Relaxed structures: Pt3Ni3Ge2Si4

In Pt3Ni3Ge2Si4, one Si atom in 16 (site 3 of 4) was replaced by Al, Ga or As. All runs used one cell of 48 atoms, in which the atoms and the lattice relaxed.

Pt3Ni3Ge2Si4 (Pmm2), relaxed in PBEsol:
{"group": "Pmm2", "cell": {"a": 3.29, "b": 3.333, "c": 14.701}, "sites": [["Ge", "1a", 0, 0, 0.6178], ["Ge", "1d", 0.5, 0.5, 0.7288], ["Ni", "1a", 0, 0, 0.1133], ["Ni", "1a", 0, 0, 0.7874], ["Ni", "1d", 0.5, 0.5, 0.2162], ["Pt", "1a", 0, 0, 0.4305], ["Pt", "1d", 0.5, 0.5, 0.5487], ["Pt", "1d", 0.5, 0.5, 0.898], ["Si", "1a", 0, 0, 0.2673], ["Si", "1a", 0, 0, 0.9563], ["Si", "1d", 0.5, 0.5, 0.0626], ["Si", "1d", 0.5, 0.5, 0.3733]]}

Al substituting for Si (site 3 of 4) in Pt3Ni3Ge2Si4 (Pmm2), 1 in 16, relaxed in PBEsol:
{"group": "Fmm2", "cell": {"a": 6.553, "b": 13.374, "c": 29.481}, "sites": [["Al", "4a", 0, 0, 0.3664], ["Ge", "4a", 0, 0, 0.191], ["Ge", "4a", 0, 0, 0.691], ["Ge", "8c", 0, 0.25, 0.6909], ["Ge", "16e", 0.2499, 0.125, 0.1355], ["Ni", "4a", 0, 0, 0.1065], ["Ni", "4a", 0, 0, 0.4454], ["Ni", "4a", 0, 0, 0.6061], ["Ni", "4a", 0, 0, 0.9434], ["Ni", "8c", 0, 0.247, 0.4437], ["Ni", "8c", 0, 0.2496, 0.6062], ["Ni", "16e", 0.2347, 0.1291, 0.8924], ["Pt", "4a", 0, 0, 0.2834], ["Pt", "4a", 0, 0, 0.7841], ["Pt", "8c", 0, 0.2487, 0.7848], ["Pt", "16e", 0.2481, 0.1252, 0.0511], ["Pt", "16e", 0.2498, 0.1255, 0.7252], ["Si", "4a", 0, 0, 0.0217], ["Si", "4a", 0, 0, 0.5228], ["Si", "4a", 0, 0, 0.8659], ["Si", "8c", 0, 0.2428, 0.3663], ["Si", "8c", 0, 0.2491, 0.5219], ["Si", "16e", 0.2488, 0.1242, 0.3132], ["Si", "16e", 0.2498, 0.1246, 0.4689]]}

Ga substituting for Si (site 3 of 4) in Pt3Ni3Ge2Si4 (Pmm2), 1 in 16, relaxed in PBEsol:
{"group": "Fmm2", "cell": {"a": 6.56, "b": 13.38, "c": 29.464}, "sites": [["Ga", "4a", 0, 0, 0.6326], ["Ge", "4a", 0, 0, 0.3091], ["Ge", "4a", 0, 0, 0.8087], ["Ge", "8c", 0, 0.2496, 0.8092], ["Ge", "16e", 0.2499, 0.125, 0.8645], ["Ni", "4a", 0, 0, 0.0566], ["Ni", "4a", 0, 0, 0.3939], ["Ni", "4a", 0, 0, 0.5543], ["Ni", "4a", 0, 0, 0.8935], ["Ni", "8c", 0, 0.2471, 0.5562], ["Ni", "8c", 0, 0.2496, 0.3938], ["Ni", "16e", 0.2341, 0.1299, 0.1077], ["Pt", "4a", 0, 0, 0.2158], ["Pt", "4a", 0, 0, 0.7168], ["Pt", "8c", 0, 0.2494, 0.2154], ["Pt", "16e", 0.2482, 0.1252, 0.9489], ["Pt", "16e", 0.2489, 0.1255, 0.2749], ["Si", "4a", 0, 0, 0.1341], ["Si", "4a", 0, 0, 0.4771], ["Si", "4a", 0, 0, 0.9782], ["Si", "8c", 0, 0.244, 0.6339], ["Si", "8c", 0, 0.2491, 0.4781], ["Si", "16e", 0.2495, 0.1244, 0.687], ["Si", "16e", 0.2499, 0.1247, 0.5311]]}

As substituting for Si (site 3 of 4) in Pt3Ni3Ge2Si4 (Pmm2), 1 in 16, relaxed in PBEsol:
{"group": "Fmm2", "cell": {"a": 6.616, "b": 13.34, "c": 29.42}, "sites": [["As", "4a", 0, 0, 0.3679], ["Ge", "4a", 0, 0, 0.1917], ["Ge", "4a", 0, 0, 0.6908], ["Ge", "8c", 0, 0.2487, 0.1908], ["Ge", "16e", 0.2498, 0.1249, 0.6356], ["Ni", "4a", 0, 0, 0.1066], ["Ni", "4a", 0, 0, 0.4462], ["Ni", "4a", 0, 0, 0.6064], ["Ni", "4a", 0, 0, 0.9436], ["Ni", "8c", 0, 0.248, 0.4438], ["Ni", "8c", 0, 0.2498, 0.6064], ["Ni", "16e", 0.242, 0.1282, 0.8915], ["Pt", "4a", 0, 0, 0.2829], ["Pt", "4a", 0, 0, 0.7848], ["Pt", "8c", 0, 0.2477, 0.2843], ["Pt", "16e", 0.2472, 0.1255, 0.7254], ["Pt", "16e", 0.2483, 0.1253, 0.0512], ["Si", "4a", 0, 0, 0.0218], ["Si", "4a", 0, 0, 0.5234], ["Si", "4a", 0, 0, 0.8666], ["Si", "8c", 0, 0.2489, 0.5219], ["Si", "8c", 0, 0.2493, 0.3663], ["Si", "16e", 0.2462, 0.1262, 0.8126], ["Si", "16e", 0.2481, 0.1254, 0.9688]]}
